Crystal record: Ta12GaGe3 (Fm-3)

This crystal was derived from V3Ge (Pm-3n) by replacing V by Ta, then replacing 25% of the Ge by Ga in an ordered pattern.

Method
Structure relaxed by PBE in the program VASP. Relaxed separately: the machine-learned potential MACE-MPA-0.

Computing times, on virtual CPUs of a shared server
Method | k-points | One run
PBE (VASP) | 6×6×6 | 3.2 min on 8 CPUs
MACE-MPA-0 | n/a | 1 s on 1 CPU
One run is the wall time to compute the 16-atom cell from scratch, at fixed geometry with those k-points, plus any analysis of its bands, orbitals and charges, which differs between methods.

The density of states is a broadened average over interpolated bands, and can be 20% or more from the value at the Fermi level itself. The orbitals' densities at the program's own Fermi level add up to more than the PBE density of states. Two such values in three are over 10% too low, and some by half.

Properties
Method | Formation energy (eV/atom) | Volume per atom (Å³) | Bulk modulus (GPa) | Density of states within 0.4 eV of E_F (states/eV per atom)
PBE | −0.126 | 17.39 | n/a | 0.99
MACE-MPA-0 | −0.191 | 16.63 | 177 | n/a

It has no band gap in PBE, and the states at the Fermi level are mainly Ta d.

Stability
At 0 K, MACE-MPA-0 finds no imaginary vibration at the zone centre.

Structure
The crystal is cubic (Fm-3). Its primitive cell in extended XYZ format, in Å:
16
Lattice="0 -7.3284 0 5.182 3.6642 -3.6642 5.182 -3.6642 3.6642" pbc="T T T"
Ta 5.168 -8.245 2.748
Ta 5.196 -4.58 -0.916
Ta 5.168 0.916 -2.748
Ta 5.196 -2.748 0.916
Ta 2.591 0.906 -0.925
Ta 7.773 -6.403 -0.906
Ta 7.773 -0.925 0.906
Ta 2.591 -8.235 0.925
Ta 6.477 -1.842 -1.823
Ta 6.477 -5.487 1.823
Ta 3.887 -5.506 1.842
Ta 3.887 -1.823 -1.842
Ga 2.591 -3.664 0
Ge 7.773 -3.664 0
Ge 0 0 0
Ge 5.182 0 0